Sc2ZrCo3 (P4/mmm)

This crystal was modelled from Hf2ZrCo3 (P4/mmm) by replacing Hf by Sc.

How was it computed?
Structure relaxed by PBEsol in the program VASP. Also run on that structure: the hybrid HSE06 (our DFT code).

Computing times, on virtual CPUs of a shared AMD EPYC server
Method | k-points | One run
PBEsol (VASP) | 12×12×4 | not given
r2SCAN (our DFT code) | 12×12×4 | 68 s on 2 CPUs
HSE06 (our DFT code) | 10×10×3 | 60 s on 6 CPUs
HSEsol (our DFT code) | 10×10×3 | 46 s on 6 CPUs
PBEsol+DMFT (w2dynamics) | 14×14×4 | not given
One run is the wall time to compute the 6-atom cell from scratch, at fixed geometry with those k-points, plus any analysis of its bands, orbitals and charges, which differs between methods. DMFT's k-points and times are for primitive cells, which can have fewer atoms, and one run covers its bands and all the iterations of its loop.

The anisotropy is the energy with the spins across an axis, as a mean over such directions, less that with them along it. Here that axis is the crystal's main axis of symmetry. It is the spin-orbit part alone, with no dipolar or shape energy, for a perfectly ordered crystal at 0 K, from the magnetic force theorem on a finer k-mesh than the one listed (in the first method, 21×21×7). In tests on 17 metals, PBEsol gave the measured sign for 16, but came within a factor of two for only 10. HSE06 tends to make a metal's bands too wide and its moments too large, so a GGA is often nearer to measurement. Bulk Sc2ZrCo3 was computed with parallel spins. At its relaxed geometry under PBEsol, the lower of two antiparallel starts ends within 15 meV per magnetic atom, so the true order is left open.

What does the calculation predict?
Formation energy (eV/atom): PBEsol gives −0.359
Spin moment per atom (μB): PBEsol gives 0.11, HSE06 gives 0.24
Volume per atom (Å³): PBEsol gives 14.96
Magnetocrystalline anisotropy (positive for an easy axis), in meV/atom: PBEsol gives −0.001

It has no band gap in PBEsol. It has none in HSE06 or HSEsol either. With 16×16×5 k-points in place of 12×12×4, PBEsol gives a spin moment per atom of 0.18 μB. Dynamical mean-field theory (PBEsol+DMFT in w2dynamics; U = 7.3 eV and J = 0.88 eV on Co d) describes the paramagnet at 600 K. Such results depend on U and J. The paramagnet is a Fermi liquid. It has a mass enhancement of 1.6 and no large unscreened d moment.

What is known of its stability?
At 0 K, PBEsol finds no imaginary vibration at the zone centre.

Where are the atoms?
data_Sc2ZrCo3
_symmetry_space_group_name_H-M 'P4/mmm'
_symmetry_Int_Tables_number 123
_cell_length_a 3.111
_cell_length_b 3.111
_cell_length_c 9.272
_cell_angle_alpha 90
_cell_angle_beta 90
_cell_angle_gamma 90
loop_
_atom_site_label
_atom_site_fract_x
_atom_site_fract_y
_atom_site_fract_z
Co1 0.5 0.5 0.5
Co2 0.5 0.5 0.1609
Zr1 0 0 0
Sc1 0 0 0.3364